Relaxed structures: TaVO5

In TaVO5 at 6 GPa, every O atom was replaced by S or Se. Each began in the structure of TaVO5, and the atoms and the lattice relaxed at 6 GPa within its symmetry.

TaVO5 (Cmcm), at 6 GPa, relaxed in rev-vdW-DF2 (CP2K):
{"group": "Cmcm", "cell": {"a": 6.835, "b": 8.575, "c": 6.941}, "sites": [["O", "4a", 0, 0, 0], ["O", "4b", 0, 0.5, 0], ["O", "4c", 0, 0.3111, 0.75], ["O", "8g", 0.217, 0.369, 0.25], ["Ta", "4c", 0, 0.1007, 0.75], ["V", "4c", 0, 0.474, 0.25]]}

TaVS5 (Cmcm), at 6 GPa, relaxed in r2SCAN (VASP):
{"group": "Cmcm", "cell": {"a": 7.78, "b": 10.065, "c": 8.217}, "sites": [["S", "4a", 0, 0, 0], ["S", "4b", 0, 0.5, 0], ["S", "4c", 0, 0.3415, 0.75], ["S", "8g", 0.2174, 0.3063, 0.25], ["Ta", "4c", 0, 0.1098, 0.75], ["V", "4c", 0, 0.4406, 0.25]]}

TaVS5 (Cmcm), at 6 GPa, relaxed in PBEsol (VASP):
{"group": "Cmcm", "cell": {"a": 7.641, "b": 9.916, "c": 8.127}, "sites": [["S", "4a", 0, 0, 0], ["S", "4b", 0, 0.5, 0], ["S", "4c", 0, 0.3486, 0.75], ["S", "8g", 0.2192, 0.2952, 0.25], ["Ta", "4c", 0, 0.1114, 0.75], ["V", "4c", 0, 0.4323, 0.25]]}

TaVS5 (Cmcm), at 6 GPa, relaxed in rev-vdW-DF2 (CP2K):
{"group": "Cmcm", "cell": {"a": 7.664, "b": 10.062, "c": 8.186}, "sites": [["S", "4a", 0, 0, 0], ["S", "4b", 0, 0.5, 0], ["S", "4c", 0, 0.3452, 0.75], ["S", "8g", 0.2174, 0.2981, 0.25], ["Ta", "4c", 0, 0.1106, 0.75], ["V", "4c", 0, 0.4362, 0.25]]}

TaVSe5 (Cmcm), at 6 GPa, relaxed in r2SCAN (VASP):
{"group": "Cmcm", "cell": {"a": 8.084, "b": 10.72, "c": 8.631}, "sites": [["Se", "4a", 0, 0, 0], ["Se", "4b", 0, 0.5, 0], ["Se", "4c", 0, 0.3397, 0.75], ["Se", "8g", 0.2158, 0.3049, 0.25], ["Ta", "4c", 0, 0.1078, 0.75], ["V", "4c", 0, 0.4428, 0.25]]}

TaVSe5 (Cmcm), at 6 GPa, relaxed in PBEsol (VASP):
{"group": "Cmcm", "cell": {"a": 7.905, "b": 10.662, "c": 8.553}, "sites": [["Se", "4a", 0, 0, 0], ["Se", "4b", 0, 0.5, 0], ["Se", "4c", 0, 0.3442, 0.75], ["Se", "8g", 0.2153, 0.2962, 0.25], ["Ta", "4c", 0, 0.1086, 0.75], ["V", "4c", 0, 0.4378, 0.25]]}

TaVSe5 (Cmcm), at 6 GPa, relaxed in rev-vdW-DF2 (CP2K):
{"group": "Cmcm", "cell": {"a": 7.949, "b": 10.829, "c": 8.599}, "sites": [["Se", "4a", 0, 0, 0], ["Se", "4b", 0, 0.5, 0], ["Se", "4c", 0, 0.3443, 0.75], ["Se", "8g", 0.2143, 0.2952, 0.25], ["Ta", "4c", 0, 0.1095, 0.75], ["V", "4c", 0, 0.4375, 0.25]]}
